Relaxed structures: Ti4GaAlC2

In Ti4GaAlC2, every Ti atom was replaced by Mn, Zr or Hf. Each began in the structure of Ti4GaAlC2, and the atoms and the lattice relaxed within its symmetry.

Hf4GaAlC2 (P-6m2), held on the lattice of Ti4GaAlC2, relaxed in PBEsol (VASP):
{"group": "P-6m2", "cell": {"a": 3.042, "c": 13.471}, "sites": [["Al", "1b", 0, 0, 0.5], ["C", "2i", "2/3", "1/3", 0.2471], ["Ga", "1c", "1/3", "2/3", 0], ["Hf", "2g", 0, 0, 0.1549], ["Hf", "2h", "1/3", "2/3", 0.3403]]}
